Computed properties of Pb3BaHF7 (Amm2)

This crystal was built from Sr3CaHF7 (Amm2; itself made from SrF2 by substitution) by replacing Ca by Ba, then replacing Sr by Pb.

The geometry is from PBEsol (GPAW, 600 eV cutoff) under symmetry constraints. Single-point runs followed with the hybrid HSE03 (VASP) and LAK (VASP). Values from the machine-learned potential SevenNet-0 follow a separate relaxation.

Computing times, on virtual CPUs of a shared server
Method | k-points | One run
PBEsol (GPAW) | 6×4×4 | 3.9 min on 2 CPUs
LAK (VASP) | 6×4×4 | not given
HSE03 (VASP) | 4×2×2 | not given
SevenNet-0 | n/a | under 1 s on 1 CPU
One run is the wall time to compute the 12-atom cell from scratch, at fixed geometry with those k-points, plus any analysis of its bands, orbitals and charges, which differs between methods.

Spin-orbit coupling is left out of the properties listed below, though the crystal holds Pb. In PBEsol, the conduction edge lies off the points of symmetry and was only roughly located, which at times puts the electron mass 10% or more off.

The crystal is orthorhombic (Amm2). Its primitive cell in extended XYZ format, in Å:
12
Lattice="4.2596 0 0 0 4.1516 5.9556 0 -4.1516 5.9556" pbc="T T T"
H 0 0 7.695
F 2.13 2.054 7.459
F 2.13 2.198 4.394
F 0 0 10.446
F 0 0 4.493
F 0 0 1.428
F 2.13 -2.054 7.459
F 2.13 -2.198 4.394
Ba 2.13 0 5.868
Pb 0 -1.972 8.898
Pb 2.13 0 0.035
Pb 0 1.972 8.898

Ba has 6 F at 2.54 to 2.65 Å.

Property | Method and value
Band gap (eV) | PBEsol gives 3.36, HSE03 gives 4.26, LAK gives 3.81
Formation energy (eV/atom) | PBEsol gives −2.323, SevenNet-0 gives −2.354
Volume per atom (Å³) | PBEsol gives 17.55, SevenNet-0 gives 18.39
Bulk modulus (GPa) | SevenNet-0 gives 54
Harmonic-mean electron mass (m_e) | PBEsol gives 0.944

In PBEsol the gap is indirect; the valence edge is mainly Pb s, F p and H s; the conduction edge is mainly Pb p.

At 0 K, SevenNet-0 finds no imaginary vibration in a supercell of 24 atoms.